Relaxed structures: LaSc2In3

In LaSc2In3, every Sc atom was replaced by Ti, Y or Hf. Each began in the structure of LaSc2In3, and the atoms and the lattice relaxed within its symmetry.

LaTi2In3 (P4/mmm), spin-polarized, unstable to distortion according to a learned potential, relaxed in PBEsol:
{"group": "P4/mmm", "cell": {"a": 3.561, "c": 10.431}, "sites": [["In", "1d", 0.5, 0.5, 0.5], ["In", "2h", 0.5, 0.5, 0.2124], ["La", "1a", 0, 0, 0], ["Ti", "2g", 0, 0, 0.3665]]}

LaHf2In3 (P4/mmm), unstable to distortion according to a learned potential, relaxed in PBEsol:
{"group": "P4/mmm", "cell": {"a": 3.736, "c": 10.199}, "sites": [["Hf", "2g", 0, 0, 0.3534], ["In", "1d", 0.5, 0.5, 0.5], ["In", "2h", 0.5, 0.5, 0.2022], ["La", "1a", 0, 0, 0]]}

LaTi2In3 (P4/mmm), held on the lattice of LaSc2In3, spin-polarized, relaxed in r2SCAN:
{"group": "P4/mmm", "cell": {"a": 3.655, "c": 11.237}, "sites": [["In", "1d", 0.5, 0.5, 0.5], ["In", "2h", 0.5, 0.5, 0.2144], ["La", "1a", 0, 0, 0], ["Ti", "2g", 0, 0, 0.3705]]}

LaTi2In3 (P4/mmm), held on the lattice of LaSc2In3, spin-polarized, relaxed in PBEsol:
{"group": "P4/mmm", "cell": {"a": 3.603, "c": 11.137}, "sites": [["In", "1d", 0.5, 0.5, 0.5], ["In", "2h", 0.5, 0.5, 0.2157], ["La", "1a", 0, 0, 0], ["Ti", "2g", 0, 0, 0.3716]]}
